LaSbTi2O6 (R3)

LaSbTi2O6 was derived from LaBiRu2O6 (R3; itself made from BiFeO3 by substitution) by replacing Bi by Sb, then replacing Ru by Ti.

We optimised the atoms and lattice with plane-wave PBE in VASP, keeping the symmetry. For comparison we relaxed it with the machine-learned potential PET-OMat-S.

Computing times, on virtual CPUs of a shared server
Method | k-points | One run
PBE (VASP) | 7×7×7 | 2.2 min on 12 CPUs
PET-OMat-S | n/a | under 1 s on 1 CPU
One run is the wall time to compute the 10-atom cell from scratch, at fixed geometry with those k-points, plus any analysis of its bands, orbitals and charges, which differs between methods.

PBE often misses the gap of magnetic compounds like this one. The density of states is a broadened average over interpolated bands, and can be 20% or more from the value at the Fermi level itself. The spins were started parallel, and another order may lie lower.

The crystal is trigonal (R3). Its primitive cell in extended XYZ format, in Å:
10
Lattice="2.8415 1.6405 4.6291 -2.8415 1.6405 4.6291 0 -3.2811 4.6291" pbc="T T T"
O -2.434 0.148 6.25
O 1.345 2.034 6.25
O 1.089 -2.182 6.25
O -1.236 1.115 8.705
O 1.583 0.513 8.705
O -0.348 -1.627 8.705
Ti 0 0 3.132
Ti 0 0 9.819
La 0 0 6.671
Sb 0 0 0.142

At 0 K, PET-OMat-S finds no imaginary vibration in a supercell of 80 atoms. Local-orbital PBEsol in the program SIESTA relaxes the crystal into a higher symmetry, or very nearly so.

Property | Method and value
Formation energy (eV/atom) | PBE gives −2.602
Spin moment per atom (μB) | PBE gives 0.20
Volume per atom (Å³) | PBE gives 12.95, PET-OMat-S gives 12.88
Bulk modulus (GPa) | PET-OMat-S gives 102
Density of states at E_F (states/eV per atom) | PBE gives 0.38

It has no band gap in PBE, and the states at the Fermi level are mainly Ti d.